Monoclinic InGaNAs from first principles

InGaNAs was modelled from Ga2NAs (P3m1; itself made from GaN by substitution) by making a 2 + 2 superlattice of Ga and In (11-20) planes (on the ordered crystal's own axes).

PBEsol: plane-wave DFT (VASP), gave the structure
MACE-MPA-0: machine-learned potential, relaxed for itself

Computing times, on virtual CPUs of a shared server
Method | k-points | One run
PBEsol (VASP) | 6×5×5 | 2.5 min on 8 CPUs
MACE-MPA-0 | n/a | under 1 s on 1 CPU
One run is the wall time to compute the 16-atom cell from scratch, at fixed geometry with those k-points, plus any analysis of its bands, orbitals and charges, which differs between methods.

The density of states is a broadened average over interpolated bands, and can be 20% or more from the value at the Fermi level itself.

The crystal is monoclinic (Pc). Its primitive cell in extended XYZ format, in Å:
16
Lattice="6.2639 -0.0083 0 -0.0086 6.4083 0 0 0 7.4928" pbc="T T T"
N 2.428 2.28 7.328
N 2.286 2.022 3.915
N 2.424 5.484 2.038
N 2.281 5.226 5.451
In 2.895 0.04 7.444
In 2.89 3.244 1.922
In 0.264 2.189 7.367
In 0.259 5.393 1.999
Ga 2.829 6.394 3.809
Ga 2.833 3.19 5.557
Ga 0.347 2.071 3.851
Ga 0.343 5.275 5.515
As 5.515 6.262 7.367
As 5.332 0.074 3.919
As 5.519 3.057 1.999
As 5.327 3.278 5.447

Property | PBEsol | MACE-MPA-0
Formation energy (eV/atom) | 0.009 | −0.026
Volume per atom (Å³) | 18.80 | 19.41
Bulk modulus (GPa) | n/a | 72
Density of states within 0.4 eV of E_F (states/eV per atom) | 0.17 | n/a

It has no band gap in PBEsol. Local-orbital LDA in the program SIESTA disagrees on the formation energy, giving −0.149 eV/atom.

At 0 K, MACE-MPA-0 finds no imaginary vibration in a supercell of 64 atoms.